Computed properties of Bi2Sb4Se6Te3 (C2/m)

The starting structure is that of Sb2Se2Te (R-3m), with 1/3 of the Sb replaced by Bi in one ordered arrangement.

We optimised the atoms and lattice with plane-wave PBE+D3(BJ) in VASP, keeping the symmetry. We then ran r2SCAN+D3(BJ) (VASP) on the result. For comparison we relaxed it with the machine-learned potential PET-OMat-S+D3(BJ).

Computing times, on virtual CPUs of a shared server
Method | k-points | One run
PBE+D3(BJ) (VASP) | 6×6×3 | 5.9 min on 2 CPUs
r2SCAN+D3(BJ) (VASP) | 6×6×3 | 5.9 min on 4 CPUs
PET-OMat-S+D3(BJ) | n/a | under 1 s on 1 CPU
One run is the wall time to compute the 15-atom cell from scratch, at fixed geometry with those k-points, plus any analysis of its bands, orbitals and charges, which differs between methods.

Spin-orbit coupling is left out of the properties listed below, though the crystal holds Bi and Te.

The crystal is monoclinic (C2/m). Its primitive cell in fractional coordinates:
a, b, c = 4.147, 10.985, 10.718 Å; α, β, γ = 116.04°, 90°, 100.88°
Se 0.0261 0.0522 0.3704
Se 0.6333 0.2667 0.6235
Se 0.3667 0.7333 0.3765
Se 0.9739 0.9478 0.6296
Se 0.69 0.38 0.3747
Se 0.31 0.62 0.6253
Sb 0.8986 0.7972 0.7845
Sb 0.1014 0.2028 0.2155
Sb 0.4374 0.8748 0.2136
Sb 0.5626 0.1252 0.7864
Te 0.1648 0.3296 0.9992
Te 0.5 0 0
Te 0.8352 0.6704 0.0008
Bi 0.771 0.5421 0.2176
Bi 0.229 0.4579 0.7824

Method | Band gap (eV) | Formation energy (eV/atom) | Volume per atom (Å³) | Bulk modulus (GPa)
PBE+D3(BJ) | 0.30 | −0.236 | 28.60 | n/a
PET-OMat-S+D3(BJ) | n/a | −0.235 | 28.77 | 36
r2SCAN+D3(BJ) | 0.51 | n/a | n/a | n/a

In PBE+D3(BJ) the gap is direct; the valence edge is mainly Se p; the conduction edge is mainly Sb p and Bi p.

At 0 K, PET-OMat-S+D3(BJ) finds no imaginary vibration in a supercell of 60 atoms.